Zr4Pd5In (P4/mmm)

This crystal was built from Sc4Pd5In (P4/mmm) by replacing Sc by Zr.

How was it computed?
The geometry is from r2SCAN (our DFT code, 500 eV cutoff) under symmetry constraints. Values from the hybrid HSE06 (our DFT code) and PBEsol (our DFT code) follow a separate relaxation.

Computing times, on virtual CPUs of a shared AMD EPYC server
Method | k-points | One run
r2SCAN (our DFT code) | 10×10×2 | 75 s on 1 CPU
PBEsol (our DFT code) | 10×10×2 | 45 s on 1 CPU
r2SCAN+SOC (our DFT code) | 10×10×2 | 92 s on 2 CPUs
r2SCAN-L (VASP) | 10×10×2 | not given
HSE06 (our DFT code) | 10×10×2 | 45 s on 8 CPUs
One run is the wall time to compute the 10-atom cell from scratch, at fixed geometry with those k-points, plus any analysis of its bands, orbitals and charges, which differs between methods.

A machine-learned potential finds that this structure, once disturbed, distorts and gains at least 11 meV per atom. r2SCAN: This metal's shear constants change too much with the k-mesh or smearing to give. HSE06 tends to make a metal's bands too wide and its moments too large, so a GGA is often nearer to measurement. The density of states is a broadened average over interpolated bands, and can be 20% or more from the value at the Fermi level itself.

Where are the atoms?
The crystal is tetragonal (P4/mmm). Its primitive cell in extended XYZ format, in Å:
10
Lattice="3.3553 0 0 0 3.3553 0 0 0 16.4424" pbc="T T T"
Zr 0 0 1.651
Zr 0 0 14.791
Zr 0 0 4.989
Zr 0 0 11.453
Pd 1.678 1.678 0
Pd 1.678 1.678 3.378
Pd 1.678 1.678 13.064
Pd 1.678 1.678 6.507
Pd 1.678 1.678 9.935
In 0 0 8.221

What does the calculation predict?
Property | r2SCAN | HSE06 | PBEsol
Formation energy (eV/atom) | −0.612 | −0.709 | −0.602
Volume per atom (Å³) | 18.51 | 18.52 | 18.02
Bulk modulus (GPa) | 128 | n/a | 135
Density of states at E_F (states/eV per atom) | 0.91 | 0.66 | 0.94
Shear modulus (GPa) | n/a | n/a | 19
Highest phonon at Γ (cm⁻¹) | n/a | n/a | 197

It has no band gap in r2SCAN. It has none in HSE06 either.

What is known of its stability?
At 0 K, PBEsol finds no imaginary vibration at the zone centre, though the machine-learned potential SevenNet-l3i5 finds it unstable, with imaginary vibration in a supercell of 40 atoms (down to 82i cm⁻¹).